Relaxed structures: CdHgTe2

One point defect at a time was put into CdHgTe2: Cd vacancy; Hg-on-Cd antisite; Te vacancy (site 2 of 2). The perfect cell has 32 atoms. Its lattice was held, and the atoms relaxed.

CdHgTe2 (P21/c), relaxed in rVV10:
{"group": "P2_1/c", "cell": {"a": 6.314, "b": 6.535, "c": 14.666, "beta": 115.13}, "sites": [["Cd", "4e", 0.252, 0.2472, 0.7518], ["Hg", "4e", 0.0941, 0.7473, 0.5891], ["Te", "4e", 0.1757, 0.5449, 0.884], ["Te", "4e", 0.4144, 0.0528, 0.1165]]}

A neutral Cd vacancy in CdHgTe2 (P21/c), 32-atom cell, relaxed in rVV10:
31
Lattice="-6.3136 6.5348 0.0641 -6.3136 -6.5348 0.0641 0.2203 0 13.2766" pbc="T T T"
Hg -6.356 4.904 0.604
Hg -6.401 -1.701 1.325
Te -8.196 2.887 1.546
Te -4.554 0.282 1.597
Te -8.3 -3.592 1.756
Te -10.973 0.377 1.768
Cd -2.696 -1.426 2.944
Cd -9.635 -1.568 3.377
Cd -6.301 1.817 3.373
Cd -6.49 -4.972 3.544
Te -7.762 -0.094 5.123
Te -1.538 -0.305 5.247
Te -5.125 3.72 5.185
Te -5.412 -2.9 5.55
Hg -3.617 1.476 5.736
Hg -9.693 1.724 5.857
Hg -8.943 -1.695 7.631
Te -6.939 -3.646 7.828
Hg -2.697 -1.482 8.251
Te -7.422 2.827 8.301
Te -10.954 0.037 8.359
Te -4.466 0.553 8.539
Cd -5.925 -1.613 9.805
Cd -6.084 4.745 10.116
Cd -9.207 1.532 10.178
Te -1.733 -0.388 11.699
Te -4.313 -3.062 11.75
Te -7.687 -0.372 11.76
Hg -6.343 -4.854 11.923
Hg -5.653 1.473 11.886
Te -4.11 3.7 11.902

A neutral Cd vacancy in CdHgTe2 (P21/c), 32-atom cell, relaxed in r2SCAN+D3(BJ):
31
Lattice="-6.3438 6.4293 0.0749 -6.3438 -6.4293 0.0749 0.1963 0 13.0474" pbc="T T T"
Hg -6.318 4.802 0.574
Hg -6.452 -1.679 1.42
Te -8.152 2.888 1.521
Te -4.653 0.262 1.639
Te -8.321 -3.523 1.757
Te -11.068 0.356 1.79
Cd -2.698 -1.358 2.822
Cd -9.7 -1.561 3.326
Cd -6.37 1.811 3.379
Cd -6.57 -4.941 3.499
Te -7.919 -0.029 5.05
Te -1.555 -0.355 5.136
Te -5.058 3.591 5.128
Te -5.511 -2.899 5.471
Hg -3.542 1.421 5.563
Hg -9.906 1.636 5.771
Hg -8.895 -1.607 7.539
Te -7 -3.567 7.719
Hg -2.817 -1.44 8.181
Te -7.541 2.872 8.193
Te -10.917 0.015 8.267
Te -4.592 0.516 8.304
Cd -5.954 -1.565 9.657
Cd -6.119 4.673 9.928
Cd -9.231 1.536 10.053
Te -4.324 -2.977 11.542
Te -1.645 -0.317 11.48
Te -7.742 -0.388 11.553
Hg -6.265 -4.774 11.697
Hg -5.782 1.438 11.66
Te -4.221 3.575 11.689

A neutral Hg-on-Cd antisite in CdHgTe2 (P21/c), 32-atom cell, relaxed in rVV10:
32
Lattice="-6.3136 6.5348 0.0641 -6.3136 -6.5348 0.0641 0.2203 0 13.2766" pbc="T T T"
Hg -6.263 4.916 1.215
Hg -6.265 -1.618 1.253
Te -8.131 -3.563 1.629
Te -4.411 0.344 1.597
Te -8.135 2.974 1.626
Te -10.718 0.341 1.658
Cd -3.104 -1.618 3.329
Cd -6.257 -4.893 3.405
Cd -9.417 -1.614 3.394
Cd -6.258 1.661 3.406
Te -4.957 -2.929 5.145
Te -1.232 -0.299 5.113
Te -4.95 3.614 5.146
Te -7.539 -0.288 5.178
Hg -3.097 1.649 5.484
Hg -9.41 1.651 5.556
Hg -2.991 -1.658 7.848
Hg -9.317 -1.641 7.911
Te -7.447 -3.595 8.227
Te -4.87 0.281 8.198
Te -11.187 0.294 8.312
Te -7.445 2.925 8.28
Cd -6.15 -1.651 9.984
Hg -2.985 1.617 9.991
Cd -6.149 4.883 10.026
Cd -9.304 1.616 10.083
Te -4.281 -2.965 11.773
Te -7.995 -0.351 11.805
Te -1.679 -0.346 11.779
Te -4.28 3.563 11.811
Hg -6.146 -4.908 12.158
Hg -6.138 1.607 12.156

A neutral Hg-on-Cd antisite in CdHgTe2 (P21/c), 32-atom cell, relaxed in r2SCAN+D3(BJ):
32
Lattice="-6.3438 6.4293 0.0749 -6.3438 -6.4293 0.0749 0.1963 0 13.0474" pbc="T T T"
Hg -6.316 -1.603 1.317
Hg -6.316 4.826 1.294
Te -8.141 -3.506 1.634
Te -4.489 0.305 1.591
Te -8.145 2.926 1.632
Te -10.829 0.302 1.664
Cd -9.466 -1.601 3.332
Cd -3.126 -1.601 3.257
Cd -6.295 -4.823 3.379
Cd -6.293 1.62 3.379
Te -4.934 -2.914 5.048
Te -1.278 -0.294 5.006
Te -4.928 3.521 5.049
Te -7.616 -0.287 5.081
Hg -3.101 1.612 5.321
Hg -9.445 1.613 5.398
Hg -3.042 -1.62 7.797
Hg -9.394 -1.603 7.872
Te -7.562 -3.509 8.13
Te -4.871 0.282 8.099
Te -11.224 0.292 8.205
Te -7.553 2.909 8.162
Cd -6.198 -1.613 9.806
Cd -6.197 4.816 9.837
Cd -9.367 1.601 9.945
Hg -3.022 1.601 9.854
Te -4.35 -2.915 11.56
Te -8.004 -0.313 11.602
Te -1.655 -0.3 11.552
Te -4.354 3.501 11.585
Hg -6.171 -4.821 11.885
Hg -6.18 1.596 11.884

A neutral Te vacancy (site 2 of 2) in CdHgTe2 (P21/c), 32-atom cell, relaxed in rVV10:
31
Lattice="-6.3136 6.5348 0.0641 -6.3136 -6.5348 0.0641 0.2203 0 13.2766" pbc="T T T"
Hg -6.283 -1.63 1.212
Te -8.177 -3.599 1.51
Te -7.702 3.413 1.467
Te -4.429 0.335 1.555
Hg -5.578 5.647 1.799
Cd -3.051 -1.653 3.183
Cd -6.312 1.742 3.267
Cd -6.403 -4.973 3.354
Cd -9.454 -1.804 3.427
Te -4.98 -3 4.917
Te -7.577 -0.3 4.993
Te -1.263 -0.371 5.128
Te -4.977 3.523 5.234
Hg -9.464 1.593 5.47
Hg -3.137 1.549 5.572
Hg -3.139 -1.732 7.909
Hg -9.277 -1.64 7.907
Te -11.169 0.291 8.246
Te -7.554 2.878 8.207
Te -7.425 -3.591 8.3
Te -4.97 0.227 8.297
Cd -6.185 4.849 9.906
Cd -3.022 1.61 9.997
Cd -9.325 1.555 10.101
Cd -6.188 -1.71 10.194
Te -1.797 -0.464 11.643
Te -4.246 3.643 11.674
Te -4.33 -3.167 11.941
Te -7.98 -0.248 11.951
Hg -6.205 -5.128 12.173
Hg -6.187 1.811 12.288

A neutral Te vacancy (site 2 of 2) in CdHgTe2 (P21/c), 32-atom cell, relaxed in r2SCAN+D3(BJ):
31
Lattice="-6.3438 6.4293 0.0749 -6.3438 -6.4293 0.0749 0.1963 0 13.0474" pbc="T T T"
Hg -6.34 -1.626 1.281
Te -8.177 -3.557 1.544
Te -4.508 0.283 1.543
Te -7.707 3.332 1.488
Hg -5.66 5.464 1.92
Cd -3.061 -1.64 3.099
Cd -6.406 -4.94 3.326
Cd -6.324 1.684 3.256
Cd -9.516 -1.776 3.364
Te -4.956 -2.996 4.805
Te -7.651 -0.308 4.903
Te -1.323 -0.373 5.035
Te -4.958 3.435 5.142
Hg -9.487 1.556 5.294
Hg -3.142 1.52 5.395
Hg -3.166 -1.691 7.858
Hg -9.36 -1.59 7.883
Te -7.651 2.856 8.109
Te -7.538 -3.492 8.189
Te -4.971 0.222 8.166
Te -11.214 0.293 8.15
Cd -6.234 4.784 9.728
Cd -3.074 1.601 9.84
Cd -6.245 -1.635 9.996
Cd -9.394 1.551 9.969
Te -1.754 -0.392 11.433
Te -4.346 3.565 11.476
Te -4.4 -3.068 11.695
Te -8.014 -0.223 11.744
Hg -6.253 -4.961 11.838
Hg -6.255 1.782 12.038
